Relaxed structures: ZrSn2O6

In ZrSn2O6, every Zr atom was replaced by Ti or Hf. Each began in the structure of ZrSn2O6, and the atoms and the lattice relaxed within its symmetry.

ZrSn2O6 (P-31m), relaxed in LDA (VASP):
{"group": "P-31m", "cell": {"a": 5.254, "c": 4.523}, "sites": [["O", "6k", 0, 0.3345, 0.2568], ["Sn", "2d", "1/3", "2/3", 0.5], ["Zr", "1a", 0, 0, 0]]}

ZrSn2O6 (P-31m), relaxed in vdW-DF3-opt1 (Quantum ESPRESSO):
{"group": "P-31m", "cell": {"a": 5.29, "c": 4.563}, "sites": [["O", "6k", 0, 0.3349, 0.2568], ["Sn", "2d", "1/3", "2/3", 0.5], ["Zr", "1a", 0, 0, 0]]}

ZrSn2O6 (P-31m), relaxed in LDA+U (SIESTA):
{"group": "P-31m", "cell": {"a": 5.294, "c": 4.477}, "sites": [["O", "6k", 0, 0.3349, 0.2536], ["Sn", "2d", "1/3", "2/3", 0.5], ["Zr", "1a", 0, 0, 0]]}

TiSn2O6 (P-31m), relaxed in r2SCAN (our DFT code):
{"group": "P-31m", "cell": {"a": 5.183, "c": 4.359}, "sites": [["O", "6k", 0, 0.3236, 0.2488], ["Sn", "2d", "1/3", "2/3", 0.5], ["Ti", "1a", 0, 0, 0]]}

TiSn2O6 (P-31m), relaxed in LDA (VASP):
{"group": "P-31m", "cell": {"a": 5.175, "c": 4.304}, "sites": [["O", "6k", 0, 0.3221, 0.2463], ["Sn", "2d", "1/3", "2/3", 0.5], ["Ti", "1a", 0, 0, 0]]}

TiSn2O6 (P-31m), relaxed in vdW-DF3-opt1 (Quantum ESPRESSO):
{"group": "P-31m", "cell": {"a": 5.209, "c": 4.349}, "sites": [["O", "6k", 0, 0.3227, 0.2465], ["Sn", "2d", "1/3", "2/3", 0.5], ["Ti", "1a", 0, 0, 0]]}

TiSn2O6 (P-31m), relaxed in HSE06 (our DFT code):
{"group": "P-31m", "cell": {"a": 5.164, "c": 4.351}, "sites": [["O", "6k", 0, 0.3229, 0.2494], ["Sn", "2d", "1/3", "2/3", 0.5], ["Ti", "1a", 0, 0, 0]]}

TiSn2O6 (P-31m), relaxed in LDA+U (SIESTA):
{"group": "P-31m", "cell": {"a": 5.219, "c": 4.278}, "sites": [["O", "6k", 0, 0.3238, 0.2439], ["Sn", "2d", "1/3", "2/3", 0.5], ["Ti", "1a", 0, 0, 0]]}

HfSn2O6 (P-31m), relaxed in LDA (VASP):
{"group": "P-31m", "cell": {"a": 5.238, "c": 4.484}, "sites": [["Hf", "1a", 0, 0, 0], ["O", "6k", 0, 0.3323, 0.2551], ["Sn", "2d", "1/3", "2/3", 0.5]]}

HfSn2O6 (P-31m), relaxed in vdW-DF3-opt1 (Quantum ESPRESSO):
{"group": "P-31m", "cell": {"a": 5.278, "c": 4.535}, "sites": [["Hf", "1a", 0, 0, 0], ["O", "6k", 0, 0.3334, 0.2556], ["Sn", "2d", "1/3", "2/3", 0.5]]}

HfSn2O6 (P-31m), relaxed in LDA+U (SIESTA):
{"group": "P-31m", "cell": {"a": 5.276, "c": 4.437}, "sites": [["Hf", "1a", 0, 0, 0], ["O", "6k", 0, 0.3326, 0.2517], ["Sn", "2d", "1/3", "2/3", 0.5]]}

TiSn2O6 (P-31m), held on the lattice of ZrSn2O6, relaxed in LDA (VASP):
{"group": "P-31m", "cell": {"a": 5.254, "c": 4.523}, "sites": [["O", "6k", 0, 0.3205, 0.252], ["Sn", "2d", "1/3", "2/3", 0.5], ["Ti", "1a", 0, 0, 0]]}

TiSn2O6 (P-31m), held on the lattice of ZrSn2O6, relaxed in vdW-DF3-opt1 (Quantum ESPRESSO):
{"group": "P-31m", "cell": {"a": 5.29, "c": 4.563}, "sites": [["O", "6k", 0, 0.3211, 0.2516], ["Sn", "2d", "1/3", "2/3", 0.5], ["Ti", "1a", 0, 0, 0]]}

TiSn2O6 (P-31m), held on the lattice of ZrSn2O6, relaxed in HSE06 (our DFT code):
{"group": "P-31m", "cell": {"a": 5.251, "c": 4.574}, "sites": [["O", "6k", 0, 0.3218, 0.2548], ["Sn", "2d", "1/3", "2/3", 0.5], ["Ti", "1a", 0, 0, 0]]}

TiSn2O6 (P-31m), held on the lattice of ZrSn2O6, relaxed in LDA+U (SIESTA):
{"group": "P-31m", "cell": {"a": 5.293, "c": 4.477}, "sites": [["O", "6k", 0, 0.3219, 0.249], ["Sn", "2d", "1/3", "2/3", 0.5], ["Ti", "1a", 0, 0, 0]]}
